Magnetic moments of DyFe2Co2B (Cmm2)

The starting structure is Materials Project mp-1225817.

VASP relaxed the atoms and the lattice in PBE, with PBE PAW potentials (B, Fe_pv, Co, Dy_3), a 520 eV cutoff, Gaussian smearing of 0.1 eV and 6×6×4 k-points along the computed cell's own vectors. The spins are collinear and spin–orbit coupling is left out, so no moment has an orbital part. An atom's moment is the part within a sphere round it, so the atoms' moments needn't add up to the cell's. In a test, such moments on V to Ni lay typically 0.2 to 0.4 μB from measured ordered moments. In a test, a search of spin orders like the one below ended with antiparallel spins for three in four known antiferromagnets, and with parallel ones for seven in eight ferromagnets.

Computing times, on virtual CPUs of a shared Intel Xeon server
Method | k-points | Work | Runs | Total CPU time
PBE (VASP) | 6×6×4 | 1 cell of 12 atoms, relaxed | 7 | 13 h
A total includes any relaxation, mostly from another method's geometry, and further runs for band edges, spin states, other properties or references, whose cells and meshes can differ.

The 4f electrons of Dy are frozen in the core, as in Dy³⁺, so no computed moment includes theirs. By Hund's rules the free ion has 10 μB, from spin and orbit together, and a crystal's field can lower that. The PBE formation energy is against the pure elements, each relaxed by the same method, and has no fitted corrections. In a test on known compounds, such values lay typically 0.05 eV per atom from measured enthalpies, and over 0.18 in one case of ten. It doesn't show whether the crystal is stable against other compounds.

Property | Method and value
Net spin moment of the 12-atom cell, without the 4f electrons of Dy | PBE gives 11.19 μB
Formation energy | PBE gives −0.295 eV/atom
Volume | PBE gives 12.63 Å³ per atom

In PBE the state given has parallel spins, and no gap or one of under 0.1 eV. Its spins started with sizes of 3 μB on Fe and 2.5 μB on Co. The crystal was first relaxed from a start with parallel spins, and two other patterns of signs were then tried at that geometry. The first state is the one given. The nearest other had antiparallel spins that cancel, and lay 14 meV per atom of Co or Fe above it. An order that wasn't tried may lie lower. The relaxation kept the symmetry of the atoms and their starting spins. Any distortions of under 0.02 Å were then averaged out. The crystal started in the space group Cm and ended in Cmm2.

The crystal is orthorhombic, Cmm2 (No. 35), with a = 5.033 Å, b = 8.793 Å, c = 6.849 Å. These and the sites are of the conventional cell, and the computed one has 12 atoms.

Element | Site | Position | Spin moment in PBE, without the 4f electrons of Dy (μB)
B | 4e | 0, 0.3357, 0.5025 | −0.07
Fe | 4c | 1/4, 1/4, 0.2877 | 1.85
Fe | 4e | 0, 0.3316, 0.9965 | 2.57
Co | 2b | 0, 1/2, 0.7124 | 0.68
Co | 4c | 1/4, 1/4, 0.7103 | 0.81
Co | 2b | 0, 1/2, 0.2864 | 0.98
Dy | 2a | 0, 0, 0.0003 | −0.28
Dy | 2a | 0, 0, 0.5068 | −0.30